Relaxed structures: HfNiCuIn

In HfNiCuIn, every Hf atom was replaced by Ti, Zr or Nb. Each began in the structure of HfNiCuIn, and the atoms and the lattice relaxed within its symmetry.

HfNiCuIn (F-43m), relaxed in SCAN+rVV10 (VASP):
{"group": "F-43m", "cell": {"a": 6.226}, "sites": [["Cu", "4d", 0.25, 0.25, 0.75], ["Hf", "4a", 0, 0, 0], ["In", "4b", 0, 0, 0.5], ["Ni", "4c", 0.25, 0.25, 0.25]]}

HfNiCuIn (F-43m), relaxed in rSCAN (GPAW):
{"group": "F-43m", "cell": {"a": 6.282}, "sites": [["Cu", "4d", 0.25, 0.25, 0.75], ["Hf", "4a", 0, 0, 0], ["In", "4b", 0, 0, 0.5], ["Ni", "4c", 0.25, 0.25, 0.25]]}

HfNiCuIn (F-43m), relaxed in HSEsol (our DFT code):
{"group": "F-43m", "cell": {"a": 6.24}, "sites": [["Cu", "4d", 0.25, 0.25, 0.75], ["Hf", "4a", 0, 0, 0], ["In", "4b", 0, 0, 0.5], ["Ni", "4c", 0.25, 0.25, 0.25]]}

HfNiCuIn (F-43m), relaxed in BLYP (SIESTA):
{"group": "F-43m", "cell": {"a": 6.405}, "sites": [["Cu", "4c", 0.25, 0.25, 0.25], ["Hf", "4a", 0, 0, 0], ["In", "4b", 0, 0, 0.5], ["Ni", "4d", 0.25, 0.25, 0.75]]}

TiNiCuIn (F-43m), relaxed in PBEsol (our DFT code):
{"group": "F-43m", "cell": {"a": 6.094}, "sites": [["Cu", "4c", 0.25, 0.25, 0.25], ["In", "4b", 0, 0, 0.5], ["Ni", "4d", 0.25, 0.25, 0.75], ["Ti", "4a", 0, 0, 0]]}

TiNiCuIn (F-43m), relaxed in LDA (Quantum ESPRESSO):
{"group": "F-43m", "cell": {"a": 6.02}, "sites": [["Cu", "4d", 0.25, 0.25, 0.75], ["In", "4b", 0, 0, 0.5], ["Ni", "4c", 0.25, 0.25, 0.25], ["Ti", "4a", 0, 0, 0]]}

TiNiCuIn (F-43m), relaxed in SCAN+rVV10 (VASP):
{"group": "F-43m", "cell": {"a": 6.081}, "sites": [["Cu", "4d", 0.25, 0.25, 0.75], ["In", "4b", 0, 0, 0.5], ["Ni", "4c", 0.25, 0.25, 0.25], ["Ti", "4a", 0, 0, 0]]}

TiNiCuIn (F-43m), relaxed in rSCAN (GPAW):
{"group": "F-43m", "cell": {"a": 6.122}, "sites": [["Cu", "4c", 0.25, 0.25, 0.25], ["In", "4b", 0, 0, 0.5], ["Ni", "4d", 0.25, 0.25, 0.75], ["Ti", "4a", 0, 0, 0]]}

TiNiCuIn (F-43m), relaxed in HSEsol (our DFT code):
{"group": "F-43m", "cell": {"a": 6.069}, "sites": [["Cu", "4d", 0.25, 0.25, 0.75], ["In", "4b", 0, 0, 0.5], ["Ni", "4c", 0.25, 0.25, 0.25], ["Ti", "4a", 0, 0, 0]]}

TiNiCuIn (F-43m), relaxed in HSE06 (our DFT code):
{"group": "F-43m", "cell": {"a": 6.134}, "sites": [["Cu", "4d", 0.25, 0.25, 0.75], ["In", "4b", 0, 0, 0.5], ["Ni", "4c", 0.25, 0.25, 0.25], ["Ti", "4a", 0, 0, 0]]}

ZrNiCuIn (F-43m), relaxed in LDA (Quantum ESPRESSO):
{"group": "F-43m", "cell": {"a": 6.211}, "sites": [["Cu", "4d", 0.25, 0.25, 0.75], ["In", "4b", 0, 0, 0.5], ["Ni", "4c", 0.25, 0.25, 0.25], ["Zr", "4a", 0, 0, 0]]}

ZrNiCuIn (F-43m), relaxed in SCAN+rVV10 (VASP):
{"group": "F-43m", "cell": {"a": 6.28}, "sites": [["Cu", "4d", 0.25, 0.25, 0.75], ["In", "4b", 0, 0, 0.5], ["Ni", "4c", 0.25, 0.25, 0.25], ["Zr", "4a", 0, 0, 0]]}

ZrNiCuIn (F-43m), relaxed in rSCAN (GPAW):
{"group": "F-43m", "cell": {"a": 6.316}, "sites": [["Cu", "4c", 0.25, 0.25, 0.25], ["In", "4b", 0, 0, 0.5], ["Ni", "4d", 0.25, 0.25, 0.75], ["Zr", "4a", 0, 0, 0]]}

ZrNiCuIn (F-43m), relaxed in HSEsol (our DFT code):
{"group": "F-43m", "cell": {"a": 6.266}, "sites": [["Cu", "4d", 0.25, 0.25, 0.75], ["In", "4b", 0, 0, 0.5], ["Ni", "4c", 0.25, 0.25, 0.25], ["Zr", "4a", 0, 0, 0]]}

ZrNiCuIn (F-43m), relaxed in HSE06 (our DFT code):
{"group": "F-43m", "cell": {"a": 6.33}, "sites": [["Cu", "4c", 0.25, 0.25, 0.25], ["In", "4b", 0, 0, 0.5], ["Ni", "4d", 0.25, 0.25, 0.75], ["Zr", "4a", 0, 0, 0]]}

NbNiCuIn (F-43m), relaxed in PBEsol (our DFT code):
{"group": "F-43m", "cell": {"a": 6.161}, "sites": [["Cu", "4d", 0.25, 0.25, 0.75], ["In", "4b", 0, 0, 0.5], ["Nb", "4a", 0, 0, 0], ["Ni", "4c", 0.25, 0.25, 0.25]]}

NbNiCuIn (F-43m), relaxed in LDA (Quantum ESPRESSO):
{"group": "F-43m", "cell": {"a": 6.097}, "sites": [["Cu", "4c", 0.25, 0.25, 0.25], ["In", "4b", 0, 0, 0.5], ["Nb", "4a", 0, 0, 0], ["Ni", "4d", 0.25, 0.25, 0.75]]}

NbNiCuIn (F-43m), relaxed in SCAN+rVV10 (VASP):
{"group": "F-43m", "cell": {"a": 6.156}, "sites": [["Cu", "4c", 0.25, 0.25, 0.25], ["In", "4b", 0, 0, 0.5], ["Nb", "4a", 0, 0, 0], ["Ni", "4d", 0.25, 0.25, 0.75]]}

NbNiCuIn (F-43m), relaxed in rSCAN (GPAW):
{"group": "F-43m", "cell": {"a": 6.19}, "sites": [["Cu", "4d", 0.25, 0.25, 0.75], ["In", "4b", 0, 0, 0.5], ["Nb", "4a", 0, 0, 0], ["Ni", "4c", 0.25, 0.25, 0.25]]}

NbNiCuIn (F-43m), relaxed in HSEsol (our DFT code):
{"group": "F-43m", "cell": {"a": 6.136}, "sites": [["Cu", "4c", 0.25, 0.25, 0.25], ["In", "4b", 0, 0, 0.5], ["Nb", "4a", 0, 0, 0], ["Ni", "4d", 0.25, 0.25, 0.75]]}

NbNiCuIn (F-43m), relaxed in HSE06 (our DFT code):
{"group": "F-43m", "cell": {"a": 6.195}, "sites": [["Cu", "4d", 0.25, 0.25, 0.75], ["In", "4b", 0, 0, 0.5], ["Nb", "4a", 0, 0, 0], ["Ni", "4c", 0.25, 0.25, 0.25]]}

NbNiCuIn (F-43m), relaxed in BLYP (SIESTA):
{"group": "F-43m", "cell": {"a": 6.323}, "sites": [["Cu", "4d", 0.25, 0.25, 0.75], ["In", "4b", 0, 0, 0.5], ["Nb", "4a", 0, 0, 0], ["Ni", "4c", 0.25, 0.25, 0.25]]}

NbNiCuIn (F-43m), held on the lattice of HfNiCuIn, spin-polarized, relaxed in r2SCAN (our DFT code):
{"group": "F-43m", "cell": {"a": 6.284}, "sites": [["Cu", "4d", 0.25, 0.25, 0.75], ["In", "4b", 0, 0, 0.5], ["Nb", "4a", 0, 0, 0], ["Ni", "4c", 0.25, 0.25, 0.25]]}

NbNiCuIn (F-43m), held on the lattice of HfNiCuIn, spin-polarized, relaxed in PBEsol (our DFT code):
{"group": "F-43m", "cell": {"a": 6.251}, "sites": [["Cu", "4d", 0.25, 0.25, 0.75], ["In", "4b", 0, 0, 0.5], ["Nb", "4a", 0, 0, 0], ["Ni", "4c", 0.25, 0.25, 0.25]]}

NbNiCuIn (F-43m), held on the lattice of HfNiCuIn, spin-polarized, relaxed in LDA (Quantum ESPRESSO):
{"group": "F-43m", "cell": {"a": 6.178}, "sites": [["Cu", "4c", 0.25, 0.25, 0.25], ["In", "4b", 0, 0, 0.5], ["Nb", "4a", 0, 0, 0], ["Ni", "4d", 0.25, 0.25, 0.75]]}

NbNiCuIn (F-43m), held on the lattice of HfNiCuIn, spin-polarized, relaxed in SCAN+rVV10 (VASP):
{"group": "F-43m", "cell": {"a": 6.226}, "sites": [["Cu", "4c", 0.25, 0.25, 0.25], ["In", "4b", 0, 0, 0.5], ["Nb", "4a", 0, 0, 0], ["Ni", "4d", 0.25, 0.25, 0.75]]}

NbNiCuIn (F-43m), held on the lattice of HfNiCuIn, spin-polarized, relaxed in rSCAN (GPAW):
{"group": "F-43m", "cell": {"a": 6.282}, "sites": [["Cu", "4d", 0.25, 0.25, 0.75], ["In", "4b", 0, 0, 0.5], ["Nb", "4a", 0, 0, 0], ["Ni", "4c", 0.25, 0.25, 0.25]]}
